Relaxed structures: TiSi2

Films of TiSi2 with (001) faces were cut to different thicknesses. Each has the bulk's composition, and bare surfaces. The in-plane lattice was held at the bulk's, and all atoms relaxed.

TiSi2 (Cmcm), relaxed in LDA (Quantum ESPRESSO):
{"group": "Cmcm", "cell": {"a": 3.488, "b": 13.263, "c": 3.53}, "sites": [["Si", "4c", 0, 0.2497, 0.25], ["Si", "4c", 0, 0.4402, 0.75], ["Ti", "4c", 0, 0.1025, 0.75]]}

The (001) surface of TiSi2 (Cmcm), 3.5 Å film, relaxed in LDA (Quantum ESPRESSO):
6
Lattice="6.857 -0.0004 0 -0.8868 3.3731 0 0 0 14.7685" pbc="T T F"
Si 0.171 1.848 6.403
Si 3.284 0.863 6.603
Ti 4.734 3.048 6.583
Ti 1.236 0.325 8.186
Si 2.686 2.509 8.165
Si 5.8 1.525 8.366

The (001) surface of TiSi2 (Cmcm), 5.3 Å film, relaxed in LDA (Quantum ESPRESSO):
9
Lattice="6.857 -0.0004 0 -0.8868 3.3731 0 0 0 16.537" pbc="T T F"
Si 0.208 1.858 6.41
Si 3.245 0.853 6.532
Ti 4.716 3.043 6.541
Ti 1.291 0.339 8.268
Si 5.672 1.491 8.268
Si 2.792 2.537 8.268
Si 3.245 0.853 10.005
Ti 4.716 3.043 9.996
Si 0.208 1.858 10.127

The (001) surface of TiSi2 (Cmcm), 7.1 Å film, relaxed in LDA (Quantum ESPRESSO):
12
Lattice="6.857 -0.0004 0 -0.8868 3.3731 0 0 0 18.3055" pbc="T T F"
Si 0.147 1.842 6.411
Si 3.204 0.842 6.523
Ti 4.691 3.036 6.581
Ti 1.28 0.336 8.236
Si 2.766 2.53 8.214
Si 5.639 1.483 8.287
Si 0.331 1.89 10.019
Si 3.204 0.842 10.092
Ti 4.69 3.036 10.07
Ti 1.28 0.336 11.725
Si 2.766 2.53 11.783
Si 5.823 1.531 11.894

The (001) surface of TiSi2 (Cmcm), 8.8 Å film, relaxed in LDA (Quantum ESPRESSO):
15
Lattice="6.857 -0.0004 0 -0.8868 3.3731 0 0 0 20.074" pbc="T T F"
Si 0.196 1.855 6.398
Si 3.22 0.847 6.508
Ti 4.7 3.039 6.577
Si 2.78 2.534 8.214
Ti 1.299 0.342 8.254
Si 5.686 1.495 8.27
Si 3.206 0.843 10.037
Si 0.359 1.897 10.037
Ti 4.676 3.032 10.037
Ti 1.299 0.342 11.82
Si 5.686 1.495 11.804
Si 2.78 2.534 11.86
Ti 4.7 3.039 13.497
Si 3.22 0.847 13.566
Si 0.196 1.855 13.676
